Relaxed structures: In2Al2NAs3

A uniaxial stress strained In2Al2NAs3 along [100]. Positive strain is tensile. Indices refer to the conventional cell of the ordered crystal (Pm). The atoms and the rest of the lattice relaxed, so that the only stress is the imposed one.

In2Al2NAs3 (Pm), relaxed in WC (SIESTA):
{"group": "Pm", "cell": {"a": 5.482, "b": 3.863, "c": 8.135, "beta": 90.77}, "sites": [["Al", "1a", 0.2125, 0, 0.2037], ["Al", "1b", 0.8291, 0.5, 0.0149], ["As", "1a", 0.0278, 0, 0.4857], ["As", "1b", 0.4844, 0.5, 0.2086], ["As", "1b", 0.535, 0.5, 0.7831], ["In", "1a", 0.2176, 0, 0.7921], ["In", "1b", 0.7094, 0.5, 0.4897], ["N", "1a", 0.9841, 0, 0.0223]]}

In2Al2NAs3 (Pm), -2.4% uniaxial strain along [100], relaxed in LDA (VASP):
{"group": "Pm", "cell": {"a": 5.283, "b": 3.835, "c": 8.092, "beta": 90.72}, "sites": [["Al", "1a", 0.2105, 0, 0.2038], ["Al", "1b", 0.8329, 0.5, 0.0141], ["As", "1a", 0.0293, 0, 0.4865], ["As", "1b", 0.4856, 0.5, 0.2094], ["As", "1b", 0.5354, 0.5, 0.7827], ["In", "1a", 0.2151, 0, 0.7919], ["In", "1b", 0.7071, 0.5, 0.4905], ["N", "1a", 0.9841, 0, 0.0211]]}

In2Al2NAs3 (Pm), -2.4% uniaxial strain along [100], relaxed in WC (SIESTA):
{"group": "Pm", "cell": {"a": 5.351, "b": 3.898, "c": 8.201, "beta": 90.77}, "sites": [["Al", "1a", 0.2112, 0, 0.2036], ["Al", "1b", 0.8305, 0.5, 0.0144], ["As", "1a", 0.0305, 0, 0.486], ["As", "1b", 0.484, 0.5, 0.2093], ["As", "1b", 0.5358, 0.5, 0.7822], ["In", "1a", 0.2163, 0, 0.7929], ["In", "1b", 0.7096, 0.5, 0.4897], ["N", "1a", 0.9821, 0, 0.0219]]}

In2Al2NAs3 (Pm), -1.2% uniaxial strain along [100], relaxed in LDA (VASP):
{"group": "Pm", "cell": {"a": 5.348, "b": 3.818, "c": 8.057, "beta": 90.72}, "sites": [["Al", "1a", 0.2113, 0, 0.2038], ["Al", "1b", 0.8321, 0.5, 0.0143], ["As", "1a", 0.0279, 0, 0.4864], ["As", "1b", 0.4858, 0.5, 0.2091], ["As", "1b", 0.5349, 0.5, 0.7832], ["In", "1a", 0.2158, 0, 0.7915], ["In", "1b", 0.7072, 0.5, 0.4905], ["N", "1a", 0.985, 0, 0.0213]]}

In2Al2NAs3 (Pm), -1.2% uniaxial strain along [100], relaxed in WC (SIESTA):
{"group": "Pm", "cell": {"a": 5.417, "b": 3.88, "c": 8.167, "beta": 90.77}, "sites": [["Al", "1a", 0.2118, 0, 0.2037], ["Al", "1b", 0.8297, 0.5, 0.0147], ["As", "1a", 0.0292, 0, 0.4859], ["As", "1b", 0.4841, 0.5, 0.2089], ["As", "1b", 0.5354, 0.5, 0.7826], ["In", "1a", 0.217, 0, 0.7926], ["In", "1b", 0.7096, 0.5, 0.4896], ["N", "1a", 0.9831, 0, 0.0221]]}

In2Al2NAs3 (Pm), +1.2% uniaxial strain along [100], relaxed in LDA (VASP):
{"group": "Pm", "cell": {"a": 5.478, "b": 3.786, "c": 7.991, "beta": 90.73}, "sites": [["Al", "1a", 0.2126, 0, 0.2039], ["Al", "1b", 0.8307, 0.5, 0.0147], ["As", "1a", 0.0252, 0, 0.4861], ["As", "1b", 0.4861, 0.5, 0.2082], ["As", "1b", 0.5341, 0.5, 0.784], ["In", "1a", 0.2173, 0, 0.7909], ["In", "1b", 0.7073, 0.5, 0.4904], ["N", "1a", 0.9866, 0, 0.0217]]}

In2Al2NAs3 (Pm), +1.2% uniaxial strain along [100], relaxed in WC (SIESTA):
{"group": "Pm", "cell": {"a": 5.549, "b": 3.847, "c": 8.102, "beta": 90.77}, "sites": [["Al", "1a", 0.2132, 0, 0.2037], ["Al", "1b", 0.8285, 0.5, 0.0152], ["As", "1a", 0.0265, 0, 0.4855], ["As", "1b", 0.4846, 0.5, 0.2082], ["As", "1b", 0.5346, 0.5, 0.7836], ["In", "1a", 0.2182, 0, "19/24"], ["In", "1b", 0.7094, 0.5, 0.4897], ["N", "1a", 0.9851, 0, 0.0225]]}

In2Al2NAs3 (Pm), +2.4% uniaxial strain along [100], relaxed in LDA (VASP):
{"group": "Pm", "cell": {"a": 5.543, "b": 3.771, "c": 7.959, "beta": 90.74}, "sites": [["Al", "1a", 0.2131, 0, 0.2039], ["Al", "1b", 0.8302, 0.5, 0.015], ["As", "1a", 0.0239, 0, 0.486], ["As", "1b", 0.4862, 0.5, 0.2078], ["As", "1b", 0.5338, 0.5, 0.7845], ["In", "1a", 0.218, 0, 0.7906], ["In", "1b", 0.7073, 0.5, 0.4904], ["N", "1a", 0.9875, 0, 0.0219]]}

In2Al2NAs3 (Pm), +2.4% uniaxial strain along [100], relaxed in WC (SIESTA):
{"group": "Pm", "cell": {"a": 5.615, "b": 3.831, "c": 8.071, "beta": 90.79}, "sites": [["Al", "1a", 0.2137, 0, 0.2037], ["Al", "1b", 0.8279, 0.5, 0.0155], ["As", "1a", 0.0252, 0, 0.4853], ["As", "1b", 0.4847, 0.5, 0.2079], ["As", "1b", 0.5342, 0.5, 0.784], ["In", "1a", 0.2188, 0, 0.7913], ["In", "1b", 0.7094, 0.5, 0.4897], ["N", "1a", 0.9859, 0, 0.0227]]}

In2Al2NAs3 (Pm), +2.4% uniaxial strain along [100], other dimensions held, relaxed in LDA (VASP):
{"group": "Pm", "cell": {"a": 5.543, "b": 3.802, "c": 8.024, "beta": 90.74}, "sites": [["Al", "1a", 0.2129, 0, 0.2033], ["Al", "1b", 0.8288, 0.5, 0.0148], ["As", "1a", 0.024, 0, 0.4859], ["As", "1b", 0.4859, 0.5, 0.2091], ["As", "1b", 0.5333, 0.5, 0.7838], ["In", "1a", 0.2184, 0, 0.7907], ["In", "1b", 0.7088, 0.5, 0.4907], ["N", "1a", 0.9878, 0, 0.0217]]}

In2Al2NAs3 (Pm), +2.4% uniaxial strain along [100], other dimensions held, relaxed in WC (SIESTA):
{"group": "Pm", "cell": {"a": 5.615, "b": 3.862, "c": 8.135, "beta": 90.79}, "sites": [["Al", "1a", 0.2135, 0, 0.2032], ["Al", "1b", 0.8266, 0.5, 0.0153], ["As", "1a", 0.0254, 0, 0.4853], ["As", "1b", 0.4843, 0.5, 0.2091], ["As", "1b", 0.5339, 0.5, 0.7833], ["In", "1a", 0.2193, 0, 0.7915], ["In", "1b", 0.7108, 0.5, 0.49], ["N", "1a", 0.9863, 0, 0.0224]]}
